Computed properties of CaAg4As2 (R-3m)

This crystal was derived from CaAg4Bi2 (R-3m; itself made from SrAg4Sb2 by substitution) by replacing Bi by As.

The geometry is from PBE (420 eV cutoff) under symmetry constraints. Values from the machine-learned potential MACE-MPA-0 follow a separate relaxation.

Computing times, on virtual CPUs of a shared Intel Xeon (Granite Rapids) server
Method | k-points | One run
PBE | 9×9×9 | 47 s on 1 CPU
MACE-MPA-0 | n/a | under 1 s on 1 CPU
One run is the wall time to compute the 7-atom cell from scratch, at fixed geometry with those k-points, plus any analysis of its bands, orbitals and charges, which differs between methods.

The density of states is a broadened average over interpolated bands, and can be 20% or more from the value at the Fermi level itself.

Method | Formation energy (eV/atom) | Volume per atom (Å³) | Bulk modulus (GPa) | Density of states at E_F (states/eV per atom)
PBE | −0.298 | 20.27 | n/a | 0.11
MACE-MPA-0 | −0.295 | 20.26 | 58 | n/a

It has no band gap in PBE, and the states at the Fermi level are mainly As p, Ag d and Ag p.

At 0 K, MACE-MPA-0 finds a vibration that is very soft or unstable.

The crystal is trigonal (R-3m). Its primitive cell in extended XYZ format, in Å:
7
Lattice="-4.5869 0 0 2.2934 -3.9723 0 2.2934 1.3241 7.7886" pbc="T T T"
Ca 0 0 0
Ag 0 -2.648 4.396
Ag 0 0 3.392
Ag 2.293 -1.324 5.621
Ag -2.293 -1.324 2.168
As 0 -2.648 1.676
As 0 0 6.112